Crystal record: Ag4Al3GaS8 (C2)

Ag4Al3GaS8 was built from AgGaS2 (Cc) by replacing 75% of the Ga by Al in an ordered pattern.

How was it computed?
VASP relaxed the cell in HSE06, with PBE PAW potentials (Al, S, Ga_d, Ag), a 450 eV cutoff, Gaussian smearing of 0.02 eV, 25% exact exchange screened at 0.2 1/Å, and energies, forces and stresses corrected to twice the k-points along each axis by r2SCAN's change. A copy was also relaxed with r2SCAN (VASP).

Computing times, on virtual CPUs of a shared Intel Xeon server
Method | k-points | One run
HSE06 (VASP) | 3×3×2 | 6.7 min on 16 CPUs
r2SCAN (VASP) | 4×4×3 | 5.5 min on 2 CPUs
rMS-RPBEl (VASP) | 4×4×3 | 9.1 min on 1 CPU
sX-LDA (VASP) | 2×2×2 | 8.6 min on 4 CPUs
One run is the wall time to compute the 16-atom cell from scratch, at fixed geometry with those k-points, plus any analysis of its bands, orbitals and charges, which differs between methods. Semilocal runs correct the energies, forces and stresses of HSE06 (VASP) for a coarse k-mesh, and a single run's time leaves them out.

The formation energy's elemental references include the S8 molecule. The HSE06 k-mesh is coarse, which can put its gap about 0.05 eV off.

Where are the atoms?
The crystal is monoclinic (C2). Its primitive cell in fractional coordinates:
a, b, c = 6.597, 6.597, 8.123 Å; α, β, γ = 90.01°, 89.99°, 76.01°
S 0.9776 0.7696 0.4874
S 0.4778 0.2745 0.9841
S 0.5245 0.7261 0.2354
S 0.0237 0.2301 0.7377
S 0.4761 0.7745 0.7821
S 0.9801 0.2737 0.2798
S 0.0245 0.7278 0.0335
S 0.5196 0.2276 0.5301
Al 0.8758 0.6251 0.2593
Al 0.3751 0.1258 0.7583
Al 0.3757 0.6257 0.0088
Ga 0.8753 0.1253 0.5088
Ag 0.3754 0.6254 0.5088
Ag 0.8757 0.1257 0.0088
Ag 0.3774 0.1237 0.2558
Ag 0.8737 0.6274 0.7618

What does the calculation predict?
Band gap (eV): HSE06 gives 2.92, r2SCAN gives 2.22
Formation energy (eV/atom): HSE06 gives −0.827, r2SCAN gives −0.851
Volume per atom (Å³): HSE06 gives 21.44, r2SCAN gives 21.24

In HSE06 the gap is direct in this ordered cell; the valence edge is mainly S p and Ag d; the conduction edge is mainly S s and Ag s.

What is known of its stability?
At 0 K, the machine-learned potential PET-OMAD-S finds no imaginary vibration in a supercell of 64 atoms.